Relaxed structures: HfZrSnSiO8

Shear strain was applied to HfZrSnSiO8 between [010] and [100]. The strain is the decrease of the right angle between them, in hundredths of a radian. Indices refer to the conventional cell of the ordered crystal (Pmmm). Only the atoms relaxed in the strained cells.

HfZrSnSiO8 (Pmmm), +2.25% shear strain between [010] and [100], relaxed in PBEsol (VASP):
{"group": "P2/m", "cell": {"a": 3.092, "b": 6.702, "c": 6.602, "beta": 91.29}, "sites": [["Hf", "1g", 0.5, 0, 0.5], ["O", "2i", 0, 0.3247, 0], ["O", "2k", 0, 0.1958, 0.5], ["O", "2m", 0.494, 0, 0.8046], ["O", "2n", 0.4978, 0.5, 0.2798], ["Si", "1e", 0.5, 0.5, 0], ["Sn", "1a", 0, 0, 0], ["Zr", "1f", 0, 0.5, 0.5]]}

HfZrSnSiO8 (Pmmm), +4.5% shear strain between [010] and [100], relaxed in PBEsol (VASP):
{"group": "P2/m", "cell": {"a": 3.093, "b": 6.702, "c": 6.603, "beta": 92.58}, "sites": [["Hf", "1g", 0.5, 0, 0.5], ["O", "2i", 0, 0.3246, 0], ["O", "2k", 0, 0.1959, 0.5], ["O", "2m", 0.488, 0, 0.8045], ["O", "2n", 0.4955, 0.5, 0.2796], ["Si", "1e", 0.5, 0.5, 0], ["Sn", "1a", 0, 0, 0], ["Zr", "1f", 0, 0.5, 0.5]]}

HfZrSnSiO8 (Pmmm), +6.75% shear strain between [010] and [100], relaxed in PBEsol (VASP):
{"group": "P2/m", "cell": {"a": 3.094, "b": 6.702, "c": 6.605, "beta": 93.87}, "sites": [["Hf", "1g", 0.5, 0, 0.5], ["O", "2i", 0, 0.3244, 0], ["O", "2k", 0, 0.1959, 0.5], ["O", "2m", 0.4819, 0, 0.8042], ["O", "2n", 0.4932, 0.5, 0.2792], ["Si", "1e", 0.5, 0.5, 0], ["Sn", "1a", 0, 0, 0], ["Zr", "1f", 0, 0.5, 0.5]]}
